Relaxed structures: MgSc6SnN8

In MgSc6SnN8, one Sn atom in 4 was replaced by Nb or Bi. All runs used one cell of 64 atoms, in which the atoms and the lattice relaxed.

Nb substituting for Sn in MgSc6SnN8 (P-42m), 1 in 4, spin-polarized, relaxed in r2SCAN:
{"group": "I-42m", "cell": {"a": 9.747, "c": 19.352}, "sites": [["Mg", "4d", 0, 0.5, 0.25], ["Mg", "4e", 0, 0, 0.2504], ["N", "8i", 0.1178, 0.1178, 0.0577], ["N", "8i", 0.1249, 0.1249, 0.5611], ["N", "8i", 0.1266, 0.1266, 0.3142], ["N", "8i", 0.1271, 0.1271, 0.814], ["N", "16j", 0.1239, 0.3752, 0.4384], ["N", "16j", 0.1259, 0.3716, 0.1856], ["Nb", "2a", 0, 0, 0], ["Sc", "8i", 0.2493, 0.2493, 0.25], ["Sc", "8i", 0.2498, 0.2498, 0.9996], ["Sc", "16j", 0.0006, 0.2501, 0.628], ["Sc", "16j", 0.001, 0.2493, 0.8726], ["Sn", "2b", 0, 0, 0.5], ["Sn", "4c", 0, 0.5, 0]]}

Nb substituting for Sn in MgSc6SnN8 (P-42m), 1 in 4, spin-polarized, relaxed in PBEsol:
{"group": "I-42m", "cell": {"a": 9.703, "c": 19.241}, "sites": [["Mg", "4d", 0, 0.5, 0.25], ["Mg", "4e", 0, 0, 0.2504], ["N", "8i", 0.1179, 0.1179, 0.0578], ["N", "8i", 0.1255, 0.1255, 0.5613], ["N", "8i", 0.127, 0.127, 0.3144], ["N", "8i", 0.1275, 0.1275, 0.8142], ["N", "16j", 0.1245, 0.3747, 0.4381], ["N", "16j", 0.1262, 0.3711, 0.1853], ["Nb", "2a", 0, 0, 0], ["Sc", "8i", 0.2493, 0.2493, 0.25], ["Sc", "8i", 0.2495, 0.2495, 0.9996], ["Sc", "16j", 0.0007, 0.2502, 0.6279], ["Sc", "16j", 0.0009, 0.249, 0.8728], ["Sn", "2b", 0, 0, 0.5], ["Sn", "4c", 0, 0.5, 0]]}

Bi substituting for Sn in MgSc6SnN8 (P-42m), 1 in 4, spin-polarized, relaxed in r2SCAN:
{"group": "I-42m", "cell": {"a": 9.789, "c": 19.399}, "sites": [["Bi", "2a", 0, 0, 0], ["Mg", "4d", 0, 0.5, 0.25], ["Mg", "4e", 0, 0, 0.2495], ["N", "8i", 0.1231, 0.1231, 0.5616], ["N", "8i", 0.1268, 0.1268, 0.8147], ["N", "8i", 0.1271, 0.1271, 0.314], ["N", "8i", 0.134, 0.134, 0.0657], ["N", "16j", 0.1237, 0.3759, 0.4384], ["N", "16j", 0.1251, 0.372, 0.687], ["Sc", "8i", 0.2469, 0.2469, 0.4995], ["Sc", "8i", 0.2495, 0.2495, 0.7504], ["Sc", "16j", 0, 0.2496, 0.6284], ["Sc", "16j", 0.0007, 0.2532, 0.1295], ["Sn", "2b", 0, 0, 0.5], ["Sn", "4c", 0, 0.5, 0]]}

Bi substituting for Sn in MgSc6SnN8 (P-42m), 1 in 4, spin-polarized, relaxed in PBEsol:
{"group": "I-42m", "cell": {"a": 9.75, "c": 19.274}, "sites": [["Bi", "2a", 0, 0, 0], ["Mg", "4d", 0, 0.5, 0.25], ["Mg", "4e", 0, 0, 0.2496], ["N", "8i", 0.1236, 0.1236, 0.5619], ["N", "8i", 0.1271, 0.1271, 0.8149], ["N", "8i", 0.1275, 0.1275, 0.3142], ["N", "8i", 0.1342, 0.1342, 0.0658], ["N", "16j", 0.1242, 0.3755, 0.4381], ["N", "16j", 0.1256, 0.3715, 0.6869], ["Sc", "8i", 0.247, 0.247, 0.4995], ["Sc", "8i", 0.2495, 0.2495, 0.7505], ["Sc", "16j", 0.0001, 0.2496, 0.6283], ["Sc", "16j", 0.0007, 0.2532, 0.1294], ["Sn", "2b", 0, 0, 0.5], ["Sn", "4c", 0, 0.5, 0]]}
